Relaxed structures: TiMoSi4

Films of TiMoSi4 with (110) faces were cut to different thicknesses. Each has the bulk's composition, and bare surfaces. Indices refer to the conventional cell of the ordered crystal (F222). The in-plane lattice was held at the bulk's, and all atoms relaxed.

The (110) surface of TiMoSi4 (F222), 4.1 Å film, relaxed in PBE (GPAW):
12
Lattice="4.7591 0 0 0 8.583 0 0 0 16.3413" pbc="T T F"
Si 4.676 2.788 6.468
Si 2.374 3.871 6.629
Ti 3.976 0.335 7.094
Mo 1.214 6.008 7.342
Si 1.569 8.461 7.929
Si 3.577 6.432 8
Si 2.473 2.141 8.342
Si 4.481 4.169 8.412
Mo 0.076 1.716 8.999
Ti 2.073 4.626 9.247
Si 3.676 8.163 9.713
Si 1.374 7.08 9.874
